Relaxed structures: BaPbRu2O6

In BaPbRu2O6, every Pb atom was replaced by Ca or Sr. Each began in the structure of BaPbRu2O6, and the atoms and the lattice relaxed within its symmetry.

BaCaRu2O6 (P3m1), unstable to distortion according to a learned potential, relaxed in PBEsol (VASP):
{"group": "P3m1", "cell": {"a": 5.601, "c": 5.095}, "sites": [["Ba", "1b", "1/3", "2/3", 0.5044], ["Ca", "1a", 0, 0, 0.0888], ["O", "3d", 0.3488, 0.1744, 0.3938], ["O", "3d", 0.511, 0.0219, 0.9001], ["Ru", "1c", "2/3", "1/3", 0.1502], ["Ru", "1c", "2/3", "1/3", 0.6502]]}

BaSrRu2O6 (P3m1), unstable to distortion according to a learned potential, relaxed in PBEsol (VASP):
{"group": "P3m1", "cell": {"a": 5.613, "c": 5.087}, "sites": [["Ba", "1b", "1/3", "2/3", 0.497], ["O", "3d", 0.35, 0.175, 0.4034], ["O", "3d", 0.5104, 0.0208, 0.9072], ["Ru", "1c", "2/3", "1/3", 0.1597], ["Ru", "1c", "2/3", "1/3", 0.657], ["Sr", "1a", 0, 0, 0.03]]}
